Relaxed structures: TaNbW2Co8

In TaNbW2Co8, every Nb atom was replaced by Ti or Mo. Each began in the structure of TaNbW2Co8, and the atoms and the lattice relaxed within its symmetry.

TaNbW2Co8 (P3m1), relaxed in BEEF-vdW (VASP):
{"group": "P3m1", "cell": {"a": 4.723, "c": 7.7}, "sites": [["Co", "1b", "1/3", "2/3", 0.4996], ["Co", "1b", "1/3", "2/3", 0.9997], ["Co", "3d", 0.1652, 0.3304, 0.2504], ["Co", "3d", 0.5016, 0.0032, 0.751], ["Nb", "1a", 0, 0, 0.5662], ["Ta", "1c", "2/3", "1/3", 0.066], ["W", "1a", 0, 0, 0.9321], ["W", "1c", "2/3", "1/3", 0.4324]]}

TaNbW2Co8 (P3m1), relaxed in HISS+SOC (our DFT code):
{"group": "P3m1", "cell": {"a": 4.628, "c": 7.724}, "sites": [["Co", "1b", "1/3", "2/3", 0.0001], ["Co", "1b", "1/3", "2/3", 0.501], ["Co", "3d", 0.1666, 0.3332, 0.2533], ["Co", "3d", 0.5005, 0.0009, 0.7542], ["Nb", "1a", 0, 0, 0.5681], ["Ta", "1c", "2/3", "1/3", 0.0659], ["W", "1a", 0, 0, 0.9223], ["W", "1c", "2/3", "1/3", 0.4203]]}

TaTiW2Co8 (P3m1), relaxed in r2SCAN (our DFT code):
{"group": "P3m1", "cell": {"a": 4.655, "c": 7.606}, "sites": [["Co", "1b", "1/3", "2/3", 0.001], ["Co", "1b", "1/3", "2/3", 0.5009], ["Co", "3d", 0.1651, 0.3302, 0.2528], ["Co", "3d", 0.5013, 0.0026, 0.7502], ["Ta", "1c", "2/3", "1/3", 0.0679], ["Ti", "1a", 0, 0, 0.5643], ["W", "1a", 0, 0, 0.9247], ["W", "1c", "2/3", "1/3", 0.4323]]}

TaTiW2Co8 (P3m1), relaxed in PBEsol (our DFT code):
{"group": "P3m1", "cell": {"a": 4.643, "c": 7.57}, "sites": [["Co", "1b", "1/3", "2/3", 0.001], ["Co", "1b", "1/3", "2/3", 0.5009], ["Co", "3d", 0.1648, 0.3296, 0.2524], ["Co", "3d", 0.5015, 0.0031, 0.7498], ["Ta", "1c", "2/3", "1/3", 0.0672], ["Ti", "1a", 0, 0, 0.5642], ["W", "1a", 0, 0, 0.9263], ["W", "1c", "2/3", "1/3", 0.4339]]}

TaTiW2Co8 (P3m1), relaxed in BEEF-vdW (VASP):
{"group": "P3m1", "cell": {"a": 4.706, "c": 7.673}, "sites": [["Co", "1b", "1/3", "2/3", 0.0008], ["Co", "1b", "1/3", "2/3", 0.5008], ["Co", "3d", 0.1647, 0.3294, 0.2524], ["Co", "3d", 0.5017, 0.0034, 0.7498], ["Ta", "1c", "2/3", "1/3", 0.0667], ["Ti", "1a", 0, 0, 0.5639], ["W", "1a", 0, 0, 0.9274], ["W", "1c", "2/3", "1/3", 0.4338]]}

TaMoW2Co8 (P3m1), relaxed in PBEsol (our DFT code):
{"group": "P3m1", "cell": {"a": 4.635, "c": 7.576}, "sites": [["Co", "1b", "1/3", "2/3", 0.0008], ["Co", "1b", "1/3", "2/3", 0.4992], ["Co", "3d", 0.1648, 0.3295, 0.2511], ["Co", "3d", 0.5014, 0.0028, 0.7502], ["Mo", "1a", 0, 0, 0.564], ["Ta", "1c", "2/3", "1/3", 0.0697], ["W", "1a", 0, 0, 0.9219], ["W", "1c", "2/3", "1/3", 0.4406]]}

TaMoW2Co8 (P3m1), relaxed in BEEF-vdW (VASP):
{"group": "P3m1", "cell": {"a": 4.698, "c": 7.676}, "sites": [["Co", "1b", "1/3", "2/3", 0.0009], ["Co", "1b", "1/3", "2/3", 0.4991], ["Co", "3d", 0.1647, 0.3293, 0.2509], ["Co", "3d", 0.5016, 0.0031, 0.7504], ["Mo", "1a", 0, 0, 0.564], ["Ta", "1c", "2/3", "1/3", 0.0695], ["W", "1a", 0, 0, 0.9216], ["W", "1c", "2/3", "1/3", 0.441]]}

TaMoW2Co8 (P3m1), relaxed in HSE06 (our DFT code):
{"group": "P3m1", "cell": {"a": 4.635, "c": 7.587}, "sites": [["Co", "1b", "1/3", "2/3", 0.0011], ["Co", "1b", "1/3", "2/3", 0.4981], ["Co", "3d", 0.1652, 0.3305, 0.2535], ["Co", "3d", 0.5004, 0.0008, 0.75], ["Mo", "1a", 0, 0, 0.5691], ["Ta", "1c", "2/3", "1/3", 0.0734], ["W", "1a", 0, 0, 0.9096], ["W", "1c", "2/3", "1/3", 0.4383]]}

TaMoW2Co8 (P3m1), relaxed in HISS+SOC (our DFT code):
{"group": "P3m1", "cell": {"a": 4.631, "c": 7.578}, "sites": [["Co", "1b", "1/3", "2/3", 0], ["Co", "1b", "1/3", "2/3", 0.4992], ["Co", "3d", 0.1644, 0.3289, 0.2528], ["Co", "3d", 0.5004, 0.0008, 0.7496], ["Mo", "1a", 0, 0, 0.5787], ["Ta", "1c", "2/3", "1/3", 0.0704], ["W", "1a", 0, 0, 0.911], ["W", "1c", "2/3", "1/3", 0.4335]]}
